Trigonal MgCd3S2Se2 from first principles

The starting structure is that of CdSe (F-43m), with 1/4 of the Cd replaced by Mg and 1/2 of the Se replaced by S in one ordered arrangement.

The geometry is from PBEsol (VASP, 450 eV cutoff) under symmetry constraints. Values from the hybrid HSE06 (VASP) and the machine-learned potential SevenNet-l3i5 follow a separate relaxation.

Computing times, on virtual CPUs of a shared Intel Xeon server
Method | k-points | One run
PBEsol (VASP) | 7×7×7 | 2.4 min on 1 CPU
r2SCAN (VASP) | 7×7×7 | 4 min on 4 CPUs
SCAN+rVV10 (VASP) | 7×7×7 | 5.3 min on 12 CPUs
PBE0 (VASP) | 4×4×4 | 5.9 min on 16 CPUs
HSE06 (VASP) | 4×4×4 | 6.6 min on 16 CPUs
SevenNet-l3i5 | n/a | under 1 s on 1 CPU
One run is the wall time to compute the 8-atom cell from scratch, at fixed geometry with those k-points, plus any analysis of its bands, orbitals and charges, which differs between methods. Semilocal runs correct the energies, forces and stresses of HSE06 (VASP) for a coarse k-mesh, and a single run's time leaves them out.

The formation energy's elemental references include the S8 molecule. The HSE06 k-mesh is coarse, which can put its gap about 0.1 eV off.

The crystal is trigonal (R3m). Its primitive cell in JSON:
{"lattice_angstrom": [[-2.0918, 3.6231, 0.0], [2.0918, 3.6231, 0.0], [-2.0918, -1.2077, -13.6814]], "species": ["Mg", "S", "S", "Se", "Se", "Cd", "Cd", "Cd"], "fractional": [[0.7541, 0.4918, 0.7377], [0.4368, 0.1264, 0.6895], [0.1849, 0.6302, 0.4454], [0.6914, 0.6171, 0.9257], [0.9369, 0.1262, 0.1894], [0.0009, 0.9983, 0.9974], [0.4986, 0.0028, 0.5042], [0.2464, 0.5072, 0.2608]]}

At 0 K, PBEsol finds no imaginary vibration at the zone centre.

Property | PBEsol | HSE06 | SevenNet-l3i5
Band gap (eV) | 0.82 | 1.85 | n/a
Formation energy (eV/atom) | −0.765 | −0.924 | −0.802
Volume per atom (Å³) | 25.92 | 26.51 | 27.23
Bulk modulus (GPa) | 55 | n/a | 48

In PBEsol the gap is direct; the valence edge is mainly Se p. PBE0 typically makes a semiconductor's gap 0.5 eV too wide. The hybrid PBE0 in the program VASP disagrees on the band gap, giving 2.56 eV.